Relaxed structures: CoPt2

Films of CoPt2 with (10-10) faces were cut to different thicknesses. Each has the bulk's composition, and bare surfaces. The in-plane lattice was held at the bulk's, and all atoms relaxed.

The (10-10) surface of CoPt2 (P-62m), 6.3 Å film, spin-polarized, relaxed in PBEsol:
9
Lattice="7.2856 0 0 0 2.6925 0 0 0 17.6451" pbc="T T F"
Pt 4.984 0 6.567
Co 7.254 1.346 6.811
Pt 2.572 1.346 6.904
Pt 1.024 0 8.823
Co 3.631 0 8.823
Pt 5.796 1.346 8.823
Pt 2.572 1.346 10.741
Co 7.254 1.346 10.834
Pt 4.984 0 11.078

The (10-10) surface of CoPt2 (P-62m), 6.3 Å film, spin-polarized, relaxed in r2SCAN:
9
Lattice="7.3431 0 0 0 2.7226 0 0 0 17.6451" pbc="T T F"
Pt 5.031 0 6.558
Co 7.336 1.361 6.82
Pt 2.604 1.361 6.853
Pt 1.035 0 8.823
Co 3.612 0 8.823
Pt 5.796 1.361 8.823
Pt 2.604 1.361 10.792
Co 7.336 1.361 10.825
Pt 5.031 0 11.087

The (10-10) surface of CoPt2 (P-62m), 12.6 Å film, spin-polarized, relaxed in PBEsol:
18
Lattice="7.2856 0 0 0 2.6925 0 0 0 23.9546" pbc="T T F"
Pt 4.987 0 6.583
Co 7.223 1.346 6.804
Pt 2.571 1.346 6.896
Pt 0.993 0 8.78
Co 3.636 0 8.803
Pt 5.8 1.346 8.88
Pt 2.57 1.346 10.689
Co 0.018 1.346 10.917
Pt 4.987 0 11.162
Pt 1.345 0 12.792
Co 3.661 1.346 13.038
Pt 6.213 1.346 13.266
Pt 2.157 1.346 15.075
Pt 4.636 0 15.175
Co 7.279 0 15.152
Pt 6.214 1.346 17.059
Co 3.581 1.346 17.15
Pt 1.344 0 17.372

The (10-10) surface of CoPt2 (P-62m), 12.6 Å film, spin-polarized, relaxed in r2SCAN:
18
Lattice="7.3431 0 0 0 2.7226 0 0 0 23.9546" pbc="T T F"
Pt 5.011 0 6.528
Pt 2.605 1.361 6.815
Co 7.286 1.361 6.759
Pt 1.006 0 8.747
Co 3.652 0 8.757
Pt 5.85 1.361 8.86
Pt 2.588 1.361 10.672
Co 0.021 1.361 10.919
Pt 5.025 0 11.158
Pt 1.354 0 12.797
Co 3.692 1.361 13.036
Pt 6.259 1.361 13.283
Pt 2.179 1.361 15.095
Pt 4.678 0 15.208
Co 7.323 0 15.198
Pt 6.276 1.361 17.139
Co 3.614 1.361 17.195
Pt 1.34 0 17.427

The (10-10) surface of CoPt2 (P-62m), 18.9 Å film, spin-polarized, relaxed in PBEsol:
27
Lattice="7.2856 0 0 0 2.6925 0 0 0 30.2642" pbc="T T F"
Pt 4.984 0 6.586
Co 7.221 1.346 6.806
Pt 2.569 1.346 6.896
Pt 0.991 0 8.779
Co 3.632 0 8.804
Pt 5.798 1.346 8.882
Pt 2.565 1.346 10.687
Co 0.017 1.346 10.916
Pt 4.98 0 11.162
Pt 1.35 0 12.805
Co 3.646 1.346 13.03
Pt 6.213 1.346 13.258
Co 0.006 0 15.132
Pt 4.609 0 15.132
Pt 2.167 1.346 15.132
Pt 6.213 1.346 17.007
Co 3.646 1.346 17.234
Pt 1.35 0 17.459
Pt 4.98 0 19.103
Co 0.017 1.346 19.348
Pt 2.565 1.346 19.577
Pt 5.798 1.346 21.382
Pt 0.991 0 21.485
Co 3.632 0 21.46
Pt 2.569 1.346 23.368
Co 7.221 1.346 23.458
Pt 4.984 0 23.678

The (10-10) surface of CoPt2 (P-62m), 18.9 Å film, spin-polarized, relaxed in r2SCAN:
27
Lattice="7.3431 0 0 0 2.7226 0 0 0 30.2642" pbc="T T F"
Pt 4.998 0 6.509
Co 7.274 1.361 6.741
Pt 2.581 1.361 6.796
Pt 0.996 0 8.739
Co 3.636 0 8.731
Pt 5.831 1.361 8.836
Pt 2.591 1.361 10.662
Co 0.027 1.361 10.885
Pt 5.021 0 11.13
Pt 1.366 0 12.807
Co 3.686 1.361 13.014
Pt 6.27 1.361 13.231
Co 0.016 0 15.132
Pt 4.677 0 15.132
Pt 2.213 1.361 15.132
Pt 6.27 1.361 17.033
Co 3.686 1.361 17.25
Pt 1.366 0 17.457
Pt 5.021 0 19.134
Co 0.027 1.361 19.379
Pt 2.591 1.361 19.602
Pt 5.831 1.361 21.429
Pt 0.996 0 21.525
Co 3.636 0 21.533
Pt 2.581 1.361 23.468
Co 7.274 1.361 23.523
Pt 4.998 0 23.755
